Relaxed structures: KBaSb

Films of KBaSb with (110) faces were cut to different thicknesses. Each has the bulk's composition, and bare surfaces. The in-plane lattice was held at the bulk's, and all atoms relaxed.

The (110) surface of KBaSb (F-43m), 8.6 Å film, relaxed in HSE06:
9
Lattice="8.2433 0 0 0 5.8289 0 0 0 18.7514" pbc="T T F"
K 4.154 2.914 6.211
Sb 6.24 0 6.566
Ba 8 2.914 6.737
K 0.16 0 9.376
Ba 4.218 0 9.376
Sb 2.112 2.914 9.376
Ba 8 2.914 12.015
Sb 6.24 0 12.185
K 4.154 2.914 12.54

The (110) surface of KBaSb (F-43m), 8.6 Å film, relaxed in PBEsol:
9
Lattice="8.1336 0 0 0 5.7514 0 0 0 18.7514" pbc="T T F"
K 4.09 2.876 6.249
Sb 6.155 0 6.603
Ba 7.904 2.876 6.771
K 0.157 0 9.376
Ba 4.158 0 9.376
Sb 2.088 2.876 9.376
Ba 7.904 2.876 11.98
Sb 6.155 0 12.148
K 4.09 2.876 12.503

The (110) surface of KBaSb (F-43m), 8.6 Å film, relaxed in r2SCAN:
9
Lattice="8.2471 0 0 0 5.8316 0 0 0 18.7514" pbc="T T F"
K 4.158 2.916 6.215
Sb 6.24 0 6.569
Ba 8.016 2.916 6.72
K 0.151 0 9.376
Ba 4.209 0 9.376
Sb 2.109 2.916 9.376
Ba 8.016 2.916 12.031
Sb 6.24 0 12.183
K 4.158 2.916 12.536

The (110) surface of KBaSb (F-43m), 11.5 Å film, relaxed in HSE06:
12
Lattice="8.2433 0 0 0 5.8289 0 0 0 21.627" pbc="T T F"
K 4.147 2.914 6.179
Sb 6.224 0 6.611
Ba 7.991 2.914 6.71
Sb 2.112 2.914 9.237
Ba 4.169 0 9.339
K 0.087 0 9.478
K 4.208 2.914 12.149
Ba 0.047 2.914 12.288
Sb 6.233 0 12.39
Ba 3.869 0 14.917
Sb 2.103 2.914 15.017
K 0.025 0 15.448

The (110) surface of KBaSb (F-43m), 11.5 Å film, relaxed in PBEsol:
12
Lattice="8.1336 0 0 0 5.7514 0 0 0 21.627" pbc="T T F"
K 4.084 2.876 6.241
Sb 6.137 0 6.669
Ba 7.894 2.876 6.755
Sb 2.085 2.876 9.258
Ba 4.114 0 9.374
K 0.086 0 9.495
K 4.153 2.876 12.132
Ba 0.047 2.876 12.253
Sb 6.152 0 12.369
Ba 3.827 0 14.872
Sb 2.07 2.876 14.958
K 0.018 0 15.386

The (110) surface of KBaSb (F-43m), 11.5 Å film, relaxed in r2SCAN:
12
Lattice="8.2471 0 0 0 5.8316 0 0 0 21.627" pbc="T T F"
K 4.153 2.916 6.188
Sb 6.223 0 6.615
Ba 8.006 2.916 6.69
Sb 2.109 2.916 9.239
Ba 4.167 0 9.35
K 0.083 0 9.473
K 4.207 2.916 12.154
Ba 0.043 2.916 12.277
Sb 6.232 0 12.388
Ba 3.883 0 14.937
Sb 2.1 2.916 15.012
K 0.029 0 15.439

The (110) surface of KBaSb (F-43m), 14.4 Å film, relaxed in HSE06:
15
Lattice="8.2433 0 0 0 5.8289 0 0 0 24.5027" pbc="T T F"
K 4.131 2.914 6.156
Sb 6.213 0 6.559
Ba 7.975 2.914 6.704
Ba 4.174 0 9.315
Sb 2.097 2.914 9.267
K 0.091 0 9.414
Sb 6.228 0 12.251
Ba 0.028 2.914 12.251
K 4.148 2.914 12.251
K 0.091 0 15.089
Ba 4.174 0 15.188
Sb 2.097 2.914 15.236
Ba 7.975 2.914 17.799
Sb 6.213 0 17.944
K 4.131 2.914 18.346

The (110) surface of KBaSb (F-43m), 14.4 Å film, relaxed in PBEsol:
15
Lattice="8.1336 0 0 0 5.7514 0 0 0 24.5027" pbc="T T F"
K 4.066 2.876 6.235
Sb 6.125 0 6.635
Ba 7.876 2.876 6.772
Sb 2.071 2.876 9.308
Ba 4.117 0 9.362
K 0.09 0 9.45
Sb 6.149 0 12.251
Ba 0.035 2.876 12.251
K 4.096 2.876 12.251
K 0.09 0 15.053
Ba 4.117 0 15.141
Sb 2.071 2.876 15.195
Ba 7.876 2.876 17.73
Sb 6.125 0 17.867
K 4.066 2.876 18.267

The (110) surface of KBaSb (F-43m), 14.4 Å film, relaxed in r2SCAN:
15
Lattice="8.2471 0 0 0 5.8316 0 0 0 24.5027" pbc="T T F"
K 4.136 2.916 6.162
Sb 6.213 0 6.561
Ba 7.991 2.916 6.684
Ba 4.171 0 9.32
Sb 2.095 2.916 9.268
K 0.086 0 9.409
Sb 6.23 0 12.251
Ba 0.03 2.916 12.251
K 4.149 2.916 12.251
K 0.086 0 15.093
Ba 4.171 0 15.183
Sb 2.095 2.916 15.235
Ba 7.991 2.916 17.819
Sb 6.213 0 17.942
K 4.136 2.916 18.341

The (110) surface of KBaSb (F-43m), 17.3 Å film, relaxed in HSE06:
18
Lattice="8.2433 0 0 0 5.8289 0 0 0 27.3784" pbc="T T F"
K 4.126 2.914 6.142
Sb 6.206 0 6.553
Ba 7.97 2.914 6.678
Sb 2.091 2.914 9.229
Ba 4.163 0 9.302
K 0.078 0 9.41
Ba 0.028 2.914 12.231
K 4.152 2.914 12.193
Sb 6.219 0 12.276
Ba 4.15 0 15.147
Sb 2.097 2.914 15.103
K 0.03 0 15.185
K 4.2 2.914 17.969
Sb 6.213 0 18.15
Ba 0.042 2.914 18.076
Ba 3.849 0 20.7
Sb 2.084 2.914 20.825
K 0.004 0 21.236

The (110) surface of KBaSb (F-43m), 17.3 Å film, relaxed in PBEsol:
18
Lattice="8.1336 0 0 0 5.7514 0 0 0 27.3784" pbc="T T F"
K 4.061 2.876 6.24
Sb 6.118 0 6.65
Ba 7.871 2.876 6.765
Sb 2.065 2.876 9.288
Ba 4.106 0 9.371
K 0.077 0 9.466
Ba 0.032 2.876 12.245
K 4.099 2.876 12.214
Sb 6.138 0 12.296
Ba 4.098 0 15.134
Sb 2.071 2.876 15.082
K 0.033 0 15.165
K 4.143 2.876 17.913
Ba 0.039 2.876 18.007
Sb 6.132 0 18.09
Ba 3.804 0 20.613
Sb 2.051 2.876 20.729
K 8.128 0 21.138

The (110) surface of KBaSb (F-43m), 17.3 Å film, relaxed in r2SCAN:
18
Lattice="8.2471 0 0 0 5.8316 0 0 0 27.3784" pbc="T T F"
K 4.131 2.916 6.147
Sb 6.205 0 6.556
Ba 7.986 2.916 6.658
Sb 2.089 2.916 9.229
Ba 4.16 0 9.309
K 0.074 0 9.405
Ba 0.029 2.916 12.227
K 4.154 2.916 12.194
Sb 6.221 0 12.275
Sb 2.098 2.916 15.103
K 0.03 0 15.185
Ba 4.152 0 15.152
K 4.198 2.916 17.974
Sb 6.213 0 18.149
Ba 0.036 2.916 18.07
Ba 3.863 0 20.721
Sb 2.082 2.916 20.823
K 0.008 0 21.231
